Relaxed structures: Ba3In2O6

In Ba3In2O6, every In atom was replaced by Sc, Y or Bi. Each began in the structure of Ba3In2O6, and the atoms and the lattice relaxed within its symmetry.

Ba3Y2O6 (I4/mmm), relaxed in PBEsol (Quantum ESPRESSO):
{"group": "I4/mmm", "cell": {"a": 4.342, "c": 21.315}, "sites": [["Ba", "2b", 0, 0, 0.5], ["Ba", "4e", 0, 0, 0.3178], ["O", "4e", 0, 0, 0.1999], ["O", "8g", 0, 0.5, 0.0823], ["Y", "4e", 0, 0, 0.1011]]}

Ba3Sc2O6 (I4/mmm), held on the lattice of Ba3In2O6, relaxed in PBEsol (Quantum ESPRESSO):
{"group": "I4/mmm", "cell": {"a": 4.192, "c": 21.491}, "sites": [["Ba", "2b", 0, 0, 0.5], ["Ba", "4e", 0, 0, 0.3192], ["O", "4e", 0, 0, 0.1937], ["O", "8g", 0, 0.5, 0.0861], ["Sc", "4e", 0, 0, 0.1032]]}
